Relaxed structures: In4GaTe3Se2

Films of In4GaTe3Se2 with (11-20) faces were cut to different thicknesses. Each has the bulk's composition, and bare surfaces. Indices refer to the conventional cell of the ordered crystal (R-3m). The in-plane lattice was held at the bulk's, and all atoms relaxed.

In4GaTe3Se2 (R-3m), relaxed in PBEsol:
{"group": "R-3m", "cell": {"a": 4.19, "c": 51.971}, "sites": [["Ga", "3b", 0, 0, 0.5], ["In", "6c", 0, 0, 0.0991], ["In", "6c", 0, 0, 0.2975], ["Se", "6c", 0, 0, 0.401], ["Te", "3a", 0, 0, 0], ["Te", "6c", 0, 0, 0.1985]]}

The (11-20) surface of In4GaTe3Se2 (R-3m), 4.2 Å film, relaxed in r2SCAN:
20
Lattice="17.6097 -0.0162 0 -1.017 7.2832 0 0 0 15.095" pbc="T T F"
Te -0.508 3.642 6.148
Te 7.173 1.655 6.152
Te 9.42 5.612 6.152
Se 3.483 0.107 6.479
In 11.839 2.497 6.475
In 4.754 4.77 6.475
Se 13.11 7.16 6.479
In 1.645 1.866 7.312
In 14.948 5.401 7.312
Ga 8.805 -0.008 7.531
Ga 8.296 3.633 7.564
In 15.456 1.759 7.783
In 1.137 5.508 7.783
In 5.263 1.128 8.62
Se 13.618 3.518 8.616
Se 2.974 3.749 8.616
In 11.33 6.139 8.62
Te 0 0 8.947
Te 9.928 1.97 8.942
Te 6.664 5.297 8.942

The (11-20) surface of In4GaTe3Se2 (R-3m), 4.2 Å film, relaxed in PBEsol:
20
Lattice="17.4902 -0.0005 0 -1.0037 7.1879 0 0 0 15.095" pbc="T T F"
Te 7.154 1.625 6.109
Te 9.332 5.562 6.109
Te -0.502 3.594 6.165
Se 3.527 0.155 6.5
In 11.758 2.144 6.522
In 4.728 5.043 6.522
Se 12.959 7.033 6.5
In 1.65 1.874 7.327
In 14.836 5.313 7.327
Ga 8.243 3.594 7.544
Ga 8.745 0 7.551
In 15.338 1.719 7.768
In 1.148 5.468 7.768
In 5.23 1.449 8.573
Se 13.461 3.439 8.595
Se 3.026 3.749 8.595
In 11.256 5.738 8.573
Te 0 0 8.93
Te 9.834 1.968 8.986
Te 6.652 5.219 8.986

The (11-20) surface of In4GaTe3Se2 (R-3m), 6.3 Å film, relaxed in r2SCAN:
30
Lattice="17.6097 -0.0162 0 -1.017 7.2832 0 0 0 17.1899" pbc="T T F"
In 12.264 3.038 6.126
In 4.328 4.229 6.126
Te 7.009 1.716 6.523
Te -0.508 3.642 6.496
Te 9.584 5.551 6.523
In 1.786 1.494 6.572
In 14.806 5.773 6.572
Se 14.073 0.782 6.723
Se 2.52 6.485 6.723
Ga 8.805 -0.008 7.24
Te 0 0 8.595
In 5.139 0.545 8.595
Te 10.541 1.874 8.595
In 15.538 2.158 8.595
Se 3.316 2.717 8.595
Ga 8.296 3.633 8.595
Se 13.277 4.55 8.595
In 1.055 5.109 8.595
Te 6.052 5.393 8.595
In 11.453 6.722 8.595
Ga 8.805 -0.008 9.95
Se 14.073 0.782 10.466
Se 2.52 6.485 10.466
In 1.786 1.494 10.618
In 14.806 5.773 10.618
Te 7.009 1.716 10.667
Te -0.508 3.642 10.694
Te 9.584 5.551 10.667
In 12.264 3.038 11.064
In 4.328 4.229 11.064

The (11-20) surface of In4GaTe3Se2 (R-3m), 6.3 Å film, relaxed in PBEsol:
30
Lattice="17.4902 -0.0005 0 -1.0037 7.1879 0 0 0 17.1899" pbc="T T F"
In 12.168 3.06 6.166
In 4.319 4.128 6.166
Te -0.502 3.594 6.493
In 1.771 1.493 6.599
Te 6.953 1.769 6.552
Te 9.534 5.419 6.552
In 14.716 5.695 6.599
Se 13.963 0.765 6.715
Se 2.524 6.422 6.715
Ga 8.745 0 7.244
Te 0 0 8.595
In 5.105 0.555 8.595
Te 10.471 1.862 8.595
In 15.404 2.16 8.595
Se 3.292 2.736 8.595
Ga 8.243 3.594 8.595
Se 13.195 4.451 8.595
In 1.082 5.028 8.595
Te 6.016 5.325 8.595
In 11.381 6.632 8.595
Ga 8.745 0 9.946
Se 13.963 0.765 10.475
Se 2.524 6.422 10.475
In 1.771 1.493 10.591
Te 6.953 1.769 10.638
Te 9.534 5.419 10.638
In 14.716 5.695 10.591
Te -0.502 3.594 10.697
In 12.168 3.06 11.024
In 4.319 4.128 11.024

The (11-20) surface of In4GaTe3Se2 (R-3m), 8.4 Å film, relaxed in r2SCAN:
40
Lattice="17.6097 -0.0162 0 -1.017 7.2832 0 0 0 19.2849" pbc="T T F"
Te -0.508 3.642 6.112
Te 7.087 1.75 6.17
In 12.077 2.945 6.235
In 4.516 4.322 6.235
Te 9.506 5.517 6.17
Se 14.158 0.428 6.481
Se 2.435 6.839 6.481
In 1.636 1.615 6.875
In 14.956 5.652 6.875
Ga 8.805 -0.008 7.239
Ga 8.296 3.633 7.939
In 15.498 2.098 8.175
In 1.095 5.169 8.175
In 5.291 0.531 8.251
In 11.302 6.736 8.251
Te 10.406 1.678 8.609
Se 3.042 3.226 8.603
Se 13.551 4.041 8.603
Te 6.187 5.589 8.609
Te 0 0 8.744
Te -0.508 3.642 10.541
Se 14.059 0.4 10.682
Te 6.695 1.947 10.676
Te 9.897 5.32 10.676
Se 2.533 6.867 10.682
In 11.81 3.094 11.034
In 4.782 4.173 11.034
In 1.603 1.527 11.11
In 14.989 5.739 11.11
Ga 8.805 -0.008 11.346
Ga 8.296 3.633 12.046
In 15.465 2.01 12.41
In 1.128 5.257 12.41
Se 2.943 3.197 12.804
Se 13.649 4.07 12.804
In 5.025 0.68 13.05
Te 10.014 1.876 13.115
Te 6.578 5.391 13.115
In 11.568 6.587 13.05
Te 0 0 13.173

The (11-20) surface of In4GaTe3Se2 (R-3m), 8.4 Å film, relaxed in PBEsol:
40
Lattice="17.4902 -0.0005 0 -1.0037 7.1879 0 0 0 19.2849" pbc="T T F"
Te 7.005 1.808 6.247
Te -0.502 3.594 6.164
Te 9.482 5.379 6.247
In 11.975 2.986 6.354
In 4.511 4.202 6.354
Se 14.053 0.491 6.456
Se 2.433 6.697 6.456
In 1.644 1.582 6.886
In 14.842 5.606 6.886
Ga 8.745 0 7.267
Ga 8.243 3.594 8.082
In 5.191 0.57 8.245
In 15.365 2.098 8.23
In 1.121 5.09 8.23
In 11.296 6.618 8.245
Te 0 0 8.745
Te 10.344 1.65 8.664
Se 3.069 3.09 8.692
Se 13.418 4.097 8.692
Te 6.143 5.537 8.664
Te -0.502 3.594 10.54
Se 13.919 0.503 10.593
Te 6.645 1.943 10.621
Te 9.842 5.244 10.621
Se 2.567 6.684 10.593
In 11.798 3.024 11.04
In 4.689 4.164 11.04
In 1.623 1.496 11.055
In 14.864 5.692 11.055
Ga 8.745 0 11.203
Ga 8.243 3.594 12.018
In 15.344 2.012 12.399
In 1.143 5.176 12.399
Se 2.935 3.103 12.829
Se 13.551 4.085 12.829
In 5.013 0.608 12.931
In 11.473 6.58 12.931
Te 9.984 1.785 13.038
Te 6.503 5.402 13.038
Te 0 0 13.121
